Relaxed structures: ZrSnO4

In ZrSnO4, one Sn atom in 4 was replaced by Al or Sb. All runs used one cell of 24 atoms, in which the atoms and the lattice relaxed.

Al substituting for Sn in ZrSnO4 (Cmmm), 1 in 4, relaxed in LDA (VASP):
{"group": "Immm", "cell": {"a": 6.71, "b": 6.751, "c": 12.637}, "sites": [["Al", "2d", 0, 0.5, 0], ["O", "4e", 0.1983, 0, 0], ["O", "4f", 0.2064, 0, 0.5], ["O", "8l", 0, 0.3071, 0.3726], ["O", "8l", 0, 0.3106, 0.1148], ["O", "8m", 0.1964, 0, 0.2502], ["Sn", "2b", 0, 0.5, 0.5], ["Sn", "4j", 0, 0.5, 0.243], ["Zr", "4i", 0, 0, 0.1249], ["Zr", "4i", 0, 0, 0.3781]]}

Sb substituting for Sn in ZrSnO4 (Cmmm), 1 in 4, relaxed in LDA (VASP):
{"group": "Immm", "cell": {"a": 6.767, "b": 6.829, "c": 12.853}, "sites": [["O", "4e", 0.1947, 0, 0], ["O", "4f", 0.1959, 0, 0.5], ["O", "8l", 0, 0.306, 0.3764], ["O", "8l", 0, 0.3072, 0.1268], ["O", "8m", 0.1958, 0, 0.2497], ["Sb", "2d", 0, 0.5, 0], ["Sn", "2b", 0, 0.5, 0.5], ["Sn", "4j", 0, 0.5, 0.2523], ["Zr", "4i", 0, 0, 0.1253], ["Zr", "4i", 0, 0, 0.3744]]}
